Relaxed structures: Fe5Sn

In Fe5Sn, a fraction x of the Sn atoms was replaced by Si. Every composition used one cell of 12 atoms with 2 of these sites, and the atoms and the lattice relaxed.

Fe5Sn (P2/m), spin-polarized, relaxed in PBEsol (VASP):
{"group": "P2/m", "cell": {"a": 4.012, "b": 3.116, "c": 6.288, "beta": 108.52}, "sites": [["Fe", "1a", 0, 0, 0], ["Fe", "2m", 0.3225, 0, 0.6453], ["Fe", "2n", 0.1671, 0.5, 0.3341], ["Sn", "1e", 0.5, 0.5, 0]]}

Fe5Si (P2/m), spin-polarized, relaxed in PBEsol (VASP):
{"group": "P2/m", "cell": {"a": 3.875, "b": 2.803, "c": 6.158, "beta": 108.32}, "sites": [["Fe", "1a", 0, 0, 0], ["Fe", "2m", 0.3334, 0, 0.6672], ["Fe", "2n", 0.1663, 0.5, 0.3323], ["Si", "1e", 0.5, 0.5, 0]]}
